Relaxed structures: WMoSe2Te2

In WMoSe2Te2, every W atom was replaced by Ti, Nb or Sn. Each began in the structure of WMoSe2Te2, and the atoms and the lattice relaxed within its symmetry.

WMoSe2Te2 (P-6m2), relaxed in PBE+D3(BJ) (GPAW):
{"group": "P-6m2", "cell": {"a": 3.382, "c": 13.186}, "sites": [["Mo", "1a", 0, 0, 0], ["Se", "2h", "1/3", "2/3", 0.1243], ["Te", "2g", 0, 0, 0.3582], ["W", "1d", "1/3", "2/3", 0.5]]}

TiMoSe2Te2 (P-6m2), relaxed in PBE+D3(BJ) (GPAW):
{"group": "P-6m2", "cell": {"a": 3.404, "c": 13.279}, "sites": [["Mo", "1a", 0, 0, 0], ["Se", "2h", "1/3", "2/3", 0.1229], ["Te", "2g", 0, 0, 0.3567], ["Ti", "1d", "1/3", "2/3", 0.5]]}

TiMoSe2Te2 (P-6m2), held on the lattice of WMoSe2Te2, relaxed in PBE+D3(BJ) (GPAW):
{"group": "P-6m2", "cell": {"a": 3.383, "c": 13.187}, "sites": [["Mo", "1a", 0, 0, 0], ["Se", "2h", "1/3", "2/3", 0.1241], ["Te", "2g", 0, 0, 0.3552], ["Ti", "1d", "1/3", "2/3", 0.5]]}
